Computed properties of HfTiTa2Se2Te6 (P1)

HfTiTa2Se2Te6 was built from HfZrSeTe3 (Cm; itself made from ZrTe2 by substitution) by replacing 50% of the Hf by Ti in an ordered pattern, then replacing Zr by Ta.

Structure relaxed by r2SCAN+D3(BJ) in our DFT code. Also run on that structure: the hybrid HSE06+D3(BJ) (our DFT code). Relaxed separately: rVV10 (our DFT code).

Computing times, on virtual CPUs of a shared AMD EPYC server
Method | k-points | One run
r2SCAN+D3(BJ) (our DFT code) | 6×6×5 | 4.6 min on 2 CPUs
r2SCAN+D3(BJ) (VASP) | 6×6×5 | not given
rVV10 (our DFT code) | 6×6×5 | 3.8 min on 2 CPUs
OFR2 (VASP) | 6×6×5 | not given
r2SCAN+D3(BJ)-ATM (our DFT code) | 6×6×5 | 2.7 min on 2 CPUs
HISS (our DFT code) | 3×3×3 | 2.7 min on 2 CPUs
HSE06+D3(BJ) (our DFT code) | 6×6×5 | 2 min on 16 CPUs
One run is the wall time to compute the 12-atom cell from scratch, at fixed geometry with those k-points, plus any analysis of its bands, orbitals and charges, which differs between methods.

HSE06+D3(BJ) tends to make a metal's bands too wide and its moments too large, so a GGA is often nearer to measurement. The density of states is a broadened average over interpolated bands, and can be 20% or more from the value at the Fermi level itself.

Triclinic, P1 (No. 1), with a = 7.439 Å, b = 7.444 Å, c = 7.633 Å, α = 103.8°, β = 104.1°, γ = 120.0°
Se (0.948, 0.780, 0.231), (0.447, 0.775, 0.236)
Ta (0.005, 0.510, 0.006), (0.508, 0.510, 0.006)
Te (0.538, 0.206, 0.738), (0.038, 0.203, 0.746), (0.464, 0.305, 0.271), (0.977, 0.305, 0.272), (0.031, 0.705, 0.736), (0.542, 0.706, 0.736)
Ti (0.000, 0.995, 0.010)
Hf (0.502, 0.999, 0.012)

Property | Method and value
Formation energy (eV/atom) | r2SCAN+D3(BJ) gives −0.749, rVV10 gives −0.567
Volume per atom (Å³) | r2SCAN+D3(BJ) gives 26.75, rVV10 gives 27.65
Density of states within 0.4 eV of E_F (states/eV per atom) | r2SCAN+D3(BJ) gives 0.52, HSE06+D3(BJ) gives 0.43, rVV10 gives 0.58

It has no band gap in r2SCAN+D3(BJ), and the states at the Fermi level are mainly Ta d and Ti d. It has none in HSE06+D3(BJ) either.